Relaxed structures: Ga3Al2As3P2

Shear strain was applied to Ga3Al2As3P2 between [001] and [010]. The strain is the decrease of the right angle between them, in hundredths of a radian. Indices refer to the conventional cell of the ordered crystal (Cm). Only the atoms relaxed in the strained cells.

Ga3Al2As3P2 (Cm), relaxed in HSE06 (our DFT code):
{"group": "Cm", "cell": {"a": 20.557, "b": 3.957, "c": 5.596, "beta": 105.78}, "sites": [["Al", "2a", 0.0966, 0, 0.1025], ["Al", "2a", 0.3999, 0.5, 0.907], ["As", "2a", 0.1, 0.5, 0.8503], ["As", "2a", 0.1999, 0, 0.4495], ["As", "2a", 0.4, 0, 0.65], ["Ga", "2a", 0.0001, 0.5, 0.4906], ["Ga", "2a", 0.2035, 0.5, 0.7096], ["Ga", "2a", 0.2999, 0, 0.2904], ["P", "2a", 0.3014, 0.5, 0.0518], ["P", "2a", 0.4986, 0.5, 0.2484]]}

Ga3Al2As3P2 (Cm), relaxed in PBEsol (our DFT code):
{"group": "Cm", "cell": {"a": 20.495, "b": 3.945, "c": 5.577, "beta": 105.78}, "sites": [["Al", "2a", 0.1002, 0, 0.0932], ["Al", "2a", 0.4034, 0.5, 0.8974], ["As", "2a", 0.1, 0.5, 0.351], ["As", "2a", 0.2999, 0.5, 0.5499], ["As", "2a", 0.3999, 0, 0.1507], ["Ga", "2a", 0.2001, 0.5, 0.7099], ["Ga", "2a", 0.2963, 0, 0.29], ["Ga", "2a", 0.4998, 0, 0.5096], ["P", "2a", 0.0015, 0, 0.7508], ["P", "2a", 0.1988, 0, 0.9476]]}

Ga3Al2As3P2 (Cm), relaxed in r2SCAN (our DFT code):
{"group": "Cm", "cell": {"a": 20.525, "b": 3.952, "c": 5.585, "beta": 105.78}, "sites": [["Al", "2a", 0.0968, 0, 0.1025], ["Al", "2a", 0.3998, 0.5, 0.9066], ["As", "2a", 0.1, 0.5, 0.8499], ["As", "2a", 0.2001, 0, 0.4499], ["As", "2a", 0.4, 0, 0.6496], ["Ga", "2a", 0.0001, 0.5, 0.4907], ["Ga", "2a", 0.2035, 0.5, 0.7097], ["Ga", "2a", 0.2999, 0, 0.2906], ["P", "2a", 0.3012, 0.5, 0.0519], ["P", "2a", 0.4986, 0.5, 0.2487]]}

Ga3Al2As3P2 (Cm), relaxed in SG4 (VASP):
{"group": "Cm", "cell": {"a": 20.454, "b": 3.938, "c": 5.567, "beta": 105.78}, "sites": [["Al", "2a", 0.0963, 0, 0.1027], ["Al", "2a", 0.3998, 0.5, 0.9073], ["As", "2a", 0.1002, 0.5, 0.8493], ["As", "2a", 0.2001, 0, 0.4498], ["As", "2a", 0.4, 0, 0.649], ["Ga", "2a", 0.0002, 0.5, 0.4899], ["Ga", "2a", 0.204, 0.5, 0.7104], ["Ga", "2a", 0.2999, 0, 0.2895], ["P", "2a", 0.3013, 0.5, 0.0526], ["P", "2a", 0.4983, 0.5, 0.2494]]}

Ga3Al2As3P2 (Cm), +0.75% shear strain between [001] and [010], relaxed in HSE06 (our DFT code):
10
Lattice="-0.0148 -3.9575 0 5.5963 0.021 -0.0003 2.8031 1.9892 9.891" pbc="T T T"
P 1.398 0.008 0.028
As 4.189 -1.96 1.978
Al 5.635 0.018 1.979
P 1.4 0.007 3.929
Ga 2.736 -1.972 3.958
As 4.186 -1.96 5.936
Ga 5.629 0.019 5.865
As 6.995 0.029 7.912
Al 2.822 -1.971 7.98
Ga 5.541 0.018 9.889

Ga3Al2As3P2 (Cm), +0.75% shear strain between [001] and [010], relaxed in PBEsol (our DFT code):
10
Lattice="-0.0148 -3.9454 0 5.5774 0.0209 0 2.7943 1.9832 9.8613" pbc="T T T"
P 1.399 0.008 0.03
As 4.17 -1.954 1.972
Al 5.616 0.018 1.976
Ga 2.726 -1.966 3.947
P 1.4 0.008 3.921
Ga 5.611 0.019 5.843
As 4.174 -1.953 5.914
As 6.966 0.029 7.887
Al 2.813 -1.966 7.957
Ga 5.521 0.018 9.858

Ga3Al2As3P2 (Cm), +0.75% shear strain between [001] and [010], relaxed in r2SCAN (our DFT code):
10
Lattice="-0.0148 -3.9515 0 5.5855 0.0209 -0.0001 2.7981 1.9862 9.876" pbc="T T T"
P 1.397 0.008 0.027
As 4.179 -1.957 1.975
Al 5.623 0.018 1.978
P 1.399 0.007 3.926
Ga 2.733 -1.969 3.952
As 4.18 -1.957 5.924
Ga 5.619 0.019 5.856
As 6.979 0.029 7.9
Al 2.816 -1.968 7.965
Ga 5.531 0.018 9.874

Ga3Al2As3P2 (Cm), +1.5% shear strain between [001] and [010], relaxed in HSE06 (our DFT code):
10
Lattice="-0.0297 -3.9575 0 5.5963 0.042 -0.0003 2.8105 1.9997 9.891" pbc="T T T"
P 1.398 0.016 0.028
As 4.182 -1.941 1.978
Al 5.635 0.037 1.979
P 1.4 0.015 3.929
Ga 2.729 -1.965 3.958
As 4.178 -1.94 5.936
Ga 5.629 0.037 5.865
As 6.995 0.059 7.912
Al 2.815 -1.964 7.98
Ga 5.541 0.036 9.889

Ga3Al2As3P2 (Cm), +1.5% shear strain between [001] and [010], relaxed in PBEsol (our DFT code):
10
Lattice="-0.0296 -3.9454 0 5.5774 0.0418 0 2.8017 1.9936 9.8613" pbc="T T T"
P 1.399 0.016 0.03
As 4.162 -1.935 1.972
Al 5.616 0.036 1.976
Ga 2.719 -1.959 3.947
P 1.4 0.015 3.921
Ga 5.611 0.037 5.843
As 4.167 -1.934 5.914
As 6.966 0.058 7.887
Al 2.806 -1.958 7.957
Ga 5.521 0.035 9.858

Ga3Al2As3P2 (Cm), +1.5% shear strain between [001] and [010], relaxed in r2SCAN (our DFT code):
10
Lattice="-0.0296 -3.9515 0 5.5855 0.0419 -0.0001 2.8055 1.9967 9.876" pbc="T T T"
P 1.397 0.016 0.027
As 4.171 -1.938 1.975
Al 5.623 0.037 1.978
P 1.399 0.015 3.926
Ga 2.725 -1.961 3.952
As 4.172 -1.937 5.924
Ga 5.619 0.037 5.856
As 6.979 0.058 7.9
Al 2.808 -1.961 7.965
Ga 5.531 0.036 9.874

Ga3Al2As3P2 (Cm), +2.25% shear strain between [001] and [010], relaxed in HSE06 (our DFT code):
10
Lattice="-0.0445 -3.9575 0 5.5963 0.0629 -0.0003 2.818 2.0102 9.891" pbc="T T T"
P 1.353 -3.934 0.028
As 4.174 -1.922 1.978
Al 5.635 0.055 1.979
P 1.4 0.022 3.929
Ga 2.722 -1.957 3.958
As 4.171 -1.921 5.936
Ga 5.629 0.056 5.865
As 6.995 0.088 7.912
Al 2.807 -1.956 7.98
Ga 5.541 0.053 9.889

Ga3Al2As3P2 (Cm), +2.25% shear strain between [001] and [010], relaxed in PBEsol (our DFT code):
10
Lattice="-0.0444 -3.9454 0 5.5774 0.0627 0 2.8091 2.0041 9.8613" pbc="T T T"
P 1.354 -3.921 0.03
As 4.155 -1.916 1.972
Al 5.617 0.054 1.976
Ga 2.712 -1.952 3.947
P 1.4 0.023 3.921
Ga 5.611 0.056 5.843
As 4.159 -1.914 5.914
As 6.966 0.088 7.887
Al 2.799 -1.951 7.957
Ga 5.521 0.053 9.858

Ga3Al2As3P2 (Cm), +2.25% shear strain between [001] and [010], relaxed in r2SCAN (our DFT code):
10
Lattice="-0.0445 -3.9515 0 5.5855 0.0628 -0.0001 2.8129 2.0071 9.876" pbc="T T T"
P 1.352 -3.928 0.027
As 4.164 -1.919 1.975
Al 5.623 0.055 1.978
P 1.399 0.022 3.926
Ga 2.718 -1.954 3.952
As 4.165 -1.918 5.924
Ga 5.619 0.056 5.856
As 6.979 0.088 7.9
Al 2.801 -1.953 7.965
Ga 5.531 0.054 9.874

Ga3Al2As3P2 (Cm), +2.25% shear strain between [001] and [010], relaxed in SG4 (VASP):
10
Lattice="-0.0443 -3.9377 0 5.5666 0.0626 -0.0001 2.8034 2.0001 9.8414" pbc="T T T"
P 1.353 -3.914 0.033
As 4.147 -1.912 1.968
Al 5.608 0.054 1.972
Ga 2.703 -1.949 3.939
P 1.398 0.023 3.911
Ga 5.601 0.056 5.827
As 4.15 -1.91 5.903
Al 2.795 -1.948 7.946
As 6.952 0.088 7.87
Ga 5.508 0.052 9.838
